Relaxed structures: Ba3Ga3Si2NbO14

In Ba3Ga3Si2NbO14, one Si atom in 4 was replaced by Al, Ge or Sb. All runs used one cell of 46 atoms, in which the atoms and the lattice relaxed.

Ba3Ga3Si2NbO14 (P321), relaxed in r2SCAN:
{"group": "P321", "cell": {"a": 8.537, "c": 5.2}, "sites": [["Ba", "3e", 0, 0.4305, 0], ["Ga", "3f", 0, 0.7438, 0.5], ["Nb", "1a", 0, 0, 0], ["O", "2d", "1/3", "2/3", 0.7872], ["O", "6g", 0.1074, 0.217, 0.7736], ["O", "6g", 0.1758, 0.701, 0.3549], ["Si", "2d", "1/3", "2/3", 0.4805]]}

Ba3Ga3Si2NbO14 (P321), relaxed in r2SCAN+rVV10:
{"group": "P321", "cell": {"a": 8.496, "c": 5.184}, "sites": [["Ba", "3e", 0, 0.5679, 0], ["Ga", "3f", 0, 0.255, 0.5], ["Nb", "1a", 0, 0, 0], ["O", "2d", "1/3", "2/3", 0.2129], ["O", "6g", 0.1059, 0.888, 0.2266], ["O", "6g", 0.1763, 0.4736, 0.647], ["Si", "2d", "1/3", "2/3", 0.5205]]}

Al substituting for Si in Ba3Ga3Si2NbO14 (P321), 1 in 4, spin-polarized, relaxed in r2SCAN:
{"group": "P3", "cell": {"a": 8.586, "c": 10.367}, "sites": [["Al", "1b", "1/3", "2/3", 0.2359], ["Ba", "3d", 0.0022, 0.4302, 0], ["Ba", "3d", 0.4303, 0.0007, 0.4975], ["Ga", "3d", 0.0004, 0.742, 0.7496], ["Ga", "3d", 0.2592, 0.2532, 0.2479], ["Nb", "1a", 0, 0, 0.0014], ["Nb", "1a", 0, 0, 0.4998], ["O", "1b", "1/3", "2/3", 0.4047], ["O", "1b", "1/3", "2/3", 0.8927], ["O", "1c", "2/3", "1/3", 0.1075], ["O", "1c", "2/3", "1/3", 0.6046], ["O", "3d", 0.103, 0.8869, 0.3883], ["O", "3d", 0.1046, 0.8879, 0.8882], ["O", "3d", 0.1587, 0.6931, 0.1739], ["O", "3d", 0.1756, 0.7004, 0.6767], ["O", "3d", 0.2137, 0.0946, 0.1158], ["O", "3d", 0.2164, 0.1064, 0.6143], ["O", "3d", 0.4721, 0.2869, 0.3252], ["O", "3d", 0.4764, 0.3016, 0.8206], ["Si", "1b", "1/3", "2/3", 0.7388], ["Si", "1c", "2/3", "1/3", 0.2615], ["Si", "1c", "2/3", "1/3", 0.7592]]}

Al substituting for Si in Ba3Ga3Si2NbO14 (P321), 1 in 4, spin-polarized, relaxed in PBEsol:
{"group": "P3", "cell": {"a": 8.549, "c": 10.328}, "sites": [["Al", "1b", "1/3", "2/3", 0.2359], ["Ba", "3d", 0.0005, 0.4294, 0.4974], ["Ba", "3d", 0.0028, 0.4299, 0.0002], ["Ga", "3d", 0.0001, 0.7429, 0.7495], ["Ga", "3d", 0.2581, 0.2531, 0.2476], ["Nb", "1a", 0, 0, 0.0014], ["Nb", "1a", 0, 0, 0.4996], ["O", "1b", "1/3", "2/3", 0.4054], ["O", "1b", "1/3", "2/3", 0.8927], ["O", "1c", "2/3", "1/3", 0.1073], ["O", "1c", "2/3", "1/3", 0.6047], ["O", "3d", 0.1062, 0.8893, 0.3884], ["O", "3d", 0.1079, 0.8908, 0.8883], ["O", "3d", 0.1592, 0.6945, 0.17], ["O", "3d", 0.1744, 0.7001, 0.6737], ["O", "3d", 0.2141, 0.0917, 0.1161], ["O", "3d", 0.2168, 0.103, 0.6145], ["O", "3d", 0.4715, 0.2885, 0.3279], ["O", "3d", 0.4755, 0.3018, 0.8239], ["Si", "1b", "1/3", "2/3", 0.7375], ["Si", "1c", "2/3", "1/3", 0.2626], ["Si", "1c", "2/3", "1/3", 0.7606]]}

Al substituting for Si in Ba3Ga3Si2NbO14 (P321), 1 in 4, spin-polarized, relaxed in r2SCAN+rVV10:
{"group": "P3", "cell": {"a": 8.543, "c": 10.335}, "sites": [["Al", "1b", "1/3", "2/3", 0.2352], ["Ba", "3d", 0.0021, 0.4316, 0.9997], ["Ba", "3d", 0.4319, 0.0008, 0.4975], ["Ga", "3d", 0.0005, 0.7435, 0.7496], ["Ga", "3d", 0.2577, 0.2518, 0.2479], ["Nb", "1a", 0, 0, 0.0015], ["Nb", "1a", 0, 0, 0.4999], ["O", "1b", "1/3", "2/3", 0.4045], ["O", "1b", "1/3", "2/3", 0.8925], ["O", "1c", "2/3", "1/3", 0.1074], ["O", "1c", "2/3", "1/3", 0.6045], ["O", "3d", 0.1053, 0.8881, 0.3885], ["O", "3d", 0.107, 0.8895, 0.8883], ["O", "3d", 0.1593, 0.695, 0.1728], ["O", "3d", 0.1761, 0.7021, 0.6757], ["O", "3d", 0.2142, 0.0923, 0.1163], ["O", "3d", 0.2171, 0.1041, 0.6147], ["O", "3d", 0.4711, 0.2857, 0.3259], ["O", "3d", 0.4751, 0.2997, 0.8214], ["Si", "1b", "1/3", "2/3", 0.7382], ["Si", "1c", "2/3", "1/3", 0.2618], ["Si", "1c", "2/3", "1/3", 0.7597]]}

Ge substituting for Si in Ba3Ga3Si2NbO14 (P321), 1 in 4, relaxed in r2SCAN:
{"group": "P3", "cell": {"a": 8.567, "c": 10.411}, "sites": [["Ba", "3d", 0.4295, 0.0008, 0.9974], ["Ba", "3d", 0.4305, 0.0022, 0.5013], ["Ga", "3d", 0.2559, 0.2501, 0.25], ["Ga", "3d", 0.2567, 0.2566, 0.75], ["Ge", "1b", "1/3", "2/3", 0.2414], ["Nb", "1a", 0, 0, 0.0005], ["Nb", "1a", 0, 0, 0.4999], ["O", "1b", "1/3", "2/3", 0.4059], ["O", "1b", "1/3", "2/3", 0.8941], ["O", "1c", "2/3", "1/3", 0.1073], ["O", "1c", "2/3", "1/3", 0.6061], ["O", "3d", 0.107, 0.8906, 0.8873], ["O", "3d", 0.1079, 0.2163, 0.3865], ["O", "3d", 0.1648, 0.7004, 0.171], ["O", "3d", 0.1747, 0.6991, 0.6787], ["O", "3d", 0.2154, 0.0999, 0.1142], ["O", "3d", 0.2165, 0.1084, 0.613], ["O", "3d", 0.4741, 0.2953, 0.3238], ["O", "3d", 0.4746, 0.2971, 0.8216], ["Si", "1b", "1/3", "2/3", 0.7409], ["Si", "1c", "2/3", "1/3", 0.2605], ["Si", "1c", "2/3", "1/3", 0.7593]]}

Ge substituting for Si in Ba3Ga3Si2NbO14 (P321), 1 in 4, relaxed in PBEsol:
{"group": "P3", "cell": {"a": 8.533, "c": 10.367}, "sites": [["Ba", "3d", 0.4284, 0.0008, 0.9974], ["Ba", "3d", 0.4294, 0.0023, 0.5014], ["Ga", "3d", 0.2549, 0.2495, 0.25], ["Ga", "3d", 0.2558, 0.2557, 0.7501], ["Ge", "1b", "1/3", "2/3", 0.2404], ["Nb", "1a", 0, 0, 0.0005], ["Nb", "1a", 0, 0, 0.4998], ["O", "1b", "1/3", "2/3", 0.4063], ["O", "1b", "1/3", "2/3", 0.8941], ["O", "1c", "2/3", "1/3", 0.1072], ["O", "1c", "2/3", "1/3", 0.6061], ["O", "3d", 0.1048, 0.217, 0.3864], ["O", "3d", 0.1063, 0.217, 0.8871], ["O", "3d", 0.1639, 0.7004, 0.1676], ["O", "3d", 0.1735, 0.6987, 0.6755], ["O", "3d", 0.216, 0.0974, 0.1143], ["O", "3d", 0.2171, 0.1055, 0.613], ["O", "3d", 0.4735, 0.2963, 0.3269], ["O", "3d", 0.4738, 0.2975, 0.8248], ["Si", "1b", "1/3", "2/3", 0.7396], ["Si", "1c", "2/3", "1/3", 0.2617], ["Si", "1c", "2/3", "1/3", 0.7607]]}

Ge substituting for Si in Ba3Ga3Si2NbO14 (P321), 1 in 4, relaxed in r2SCAN+rVV10:
{"group": "P3", "cell": {"a": 8.524, "c": 10.379}, "sites": [["Ba", "3d", 0.4311, 0.0008, 0.9974], ["Ba", "3d", 0.4321, 0.0021, 0.5013], ["Ga", "3d", 0.2546, 0.249, 0.25], ["Ga", "3d", 0.2554, 0.2553, 0.75], ["Ge", "1b", "1/3", "2/3", 0.2409], ["Nb", "1a", 0, 0, 0.0006], ["Nb", "1a", 0, 0, 0.4998], ["O", "1b", "1/3", "2/3", 0.4058], ["O", "1b", "1/3", "2/3", 0.894], ["O", "1c", "2/3", "1/3", 0.1073], ["O", "1c", "2/3", "1/3", 0.6062], ["O", "3d", 0.1062, 0.2172, 0.3863], ["O", "3d", 0.1077, 0.2172, 0.8872], ["O", "3d", 0.1656, 0.7025, 0.17], ["O", "3d", 0.1753, 0.7009, 0.6777], ["O", "3d", 0.2161, 0.0982, 0.1145], ["O", "3d", 0.2173, 0.1067, 0.6131], ["O", "3d", 0.4731, 0.2942, 0.3247], ["O", "3d", 0.4734, 0.2954, 0.8225], ["Si", "1b", "1/3", "2/3", 0.7404], ["Si", "1c", "2/3", "1/3", 0.2609], ["Si", "1c", "2/3", "1/3", 0.7598]]}

Sb substituting for Si in Ba3Ga3Si2NbO14 (P321), 1 in 4, spin-polarized, relaxed in r2SCAN:
{"group": "P3", "cell": {"a": 8.618, "c": 10.456}, "sites": [["Ba", "3d", 0.428, 0.0025, 0.9913], ["Ba", "3d", 0.4307, 0.0075, 0.5049], ["Ga", "3d", 0.2562, 0.241, 0.2477], ["Ga", "3d", 0.2576, 0.2561, 0.7501], ["Nb", "1a", 0, 0, 0.0005], ["Nb", "1a", 0, 0, 0.4973], ["O", "1b", "1/3", "2/3", 0.4364], ["O", "1b", "1/3", "2/3", 0.8968], ["O", "1c", "2/3", "1/3", 0.1078], ["O", "1c", "2/3", "1/3", 0.6067], ["O", "3d", 0.1033, 0.8885, 0.8869], ["O", "3d", 0.1052, 0.8902, 0.384], ["O", "3d", 0.1476, 0.6976, 0.1608], ["O", "3d", 0.1687, 0.6897, 0.6842], ["O", "3d", 0.2124, 0.0872, 0.1146], ["O", "3d", 0.2152, 0.1117, 0.6112], ["O", "3d", 0.473, 0.2896, 0.8205], ["O", "3d", 0.4734, 0.2903, 0.3244], ["Sb", "1b", "1/3", "2/3", 0.2492], ["Si", "1b", "1/3", "2/3", 0.7439], ["Si", "1c", "2/3", "1/3", 0.2604], ["Si", "1c", "2/3", "1/3", 0.7593]]}

Sb substituting for Si in Ba3Ga3Si2NbO14 (P321), 1 in 4, spin-polarized, relaxed in PBEsol:
{"group": "P3", "cell": {"a": 8.589, "c": 10.405}, "sites": [["Ba", "3d", 0.427, 0.0031, 0.9909], ["Ba", "3d", 0.4298, 0.0074, 0.504], ["Ga", "3d", 0.2554, 0.239, 0.2484], ["Ga", "3d", 0.2568, 0.2554, 0.75], ["Nb", "1a", 0, 0, 0.0006], ["Nb", "1a", 0, 0, 0.4978], ["O", "1b", "1/3", "2/3", 0.4336], ["O", "1b", "1/3", "2/3", 0.8967], ["O", "1c", "2/3", "1/3", 0.1081], ["O", "1c", "2/3", "1/3", 0.6062], ["O", "3d", 0.1068, 0.8915, 0.8867], ["O", "3d", 0.107, 0.2157, 0.3844], ["O", "3d", 0.1428, 0.6945, 0.1585], ["O", "3d", 0.1673, 0.6889, 0.6807], ["O", "3d", 0.2123, 0.0833, 0.1149], ["O", "3d", 0.2158, 0.1083, 0.6114], ["O", "3d", 0.4721, 0.2883, 0.3283], ["O", "3d", 0.4724, 0.2902, 0.8236], ["Sb", "1b", "1/3", "2/3", 0.2463], ["Si", "1b", "1/3", "2/3", 0.7424], ["Si", "1c", "2/3", "1/3", 0.2622], ["Si", "1c", "2/3", "1/3", 0.7603]]}

Sb substituting for Si in Ba3Ga3Si2NbO14 (P321), 1 in 4, spin-polarized, relaxed in r2SCAN+rVV10:
{"group": "P3", "cell": {"a": 8.573, "c": 10.427}, "sites": [["Ba", "3d", 0.4297, 0.0022, 0.9915], ["Ba", "3d", 0.4322, 0.0075, 0.505], ["Ga", "3d", 0.2549, 0.2406, 0.2477], ["Ga", "3d", 0.2564, 0.2548, 0.7502], ["Nb", "1a", 0, 0, 0.0006], ["Nb", "1a", 0, 0, 0.4973], ["O", "1b", "1/3", "2/3", 0.4373], ["O", "1b", "1/3", "2/3", 0.8966], ["O", "1c", "2/3", "1/3", 0.1076], ["O", "1c", "2/3", "1/3", 0.607], ["O", "3d", 0.1061, 0.8905, 0.8867], ["O", "3d", 0.108, 0.892, 0.3839], ["O", "3d", 0.1501, 0.7012, 0.1594], ["O", "3d", 0.1689, 0.6911, 0.6833], ["O", "3d", 0.2131, 0.0861, 0.1148], ["O", "3d", 0.216, 0.1103, 0.6111], ["O", "3d", 0.4718, 0.2878, 0.8216], ["O", "3d", 0.4729, 0.2912, 0.3248], ["Sb", "1b", "1/3", "2/3", 0.2493], ["Si", "1b", "1/3", "2/3", 0.7434], ["Si", "1c", "2/3", "1/3", 0.2606], ["Si", "1c", "2/3", "1/3", 0.76]]}
